Sr2CaAg6 (P6/mmm)

The starting structure is a calculated one from the Alexandria database (agm005611343).

The geometry is from r2SCAN (VASP, 450 eV cutoff) under symmetry constraints. Values from PBEsol (GPAW) and the machine-learned potential PET-OMAD-S follow a separate relaxation.

Computing times, on virtual CPUs of a shared Intel Xeon server
Method | k-points | One run
r2SCAN (VASP) | 4×4×8 | not given
PBEsol (GPAW) | 4×4×8 | 1.9 min on 2 CPUs
SCAN+rVV10 (VASP) | 4×4×8 | not given
PET-OMAD-S | n/a | under 1 s on 1 CPU
One run is the wall time to compute the 9-atom cell from scratch, at fixed geometry with those k-points, plus any analysis of its bands, orbitals and charges, which differs between methods.

The density of states is a broadened average over interpolated bands, and can be 20% or more from the value at the Fermi level itself.

data_Sr2CaAg6
_symmetry_space_group_name_H-M 'P6/mmm'
_symmetry_Int_Tables_number 191
_cell_length_a 8.224
_cell_length_b 8.224
_cell_length_c 3.943
_cell_angle_alpha 90
_cell_angle_beta 90
_cell_angle_gamma 120
loop_
_atom_site_label
_atom_site_fract_x
_atom_site_fract_y
_atom_site_fract_z
Ca1 0 0 0
Sr1 0.3333 0.6667 0
Ag1 0 0.3311 0.5

At 0 K, PBEsol finds no imaginary vibration at the zone centre, though PET-OMAD-S finds a vibration that is very soft or unstable.

Property | r2SCAN | PBEsol | PET-OMAD-S
Formation energy (eV/atom) | −0.258 | −0.230 | −0.225
Volume per atom (Å³) | 25.66 | 24.56 | 24.52
Bulk modulus (GPa) | n/a | 47 | 44
Density of states at E_F (states/eV per atom) | 0.35 | 0.36 | n/a
Highest phonon at Γ (cm⁻¹) | n/a | 168 | 166

It has no band gap in r2SCAN.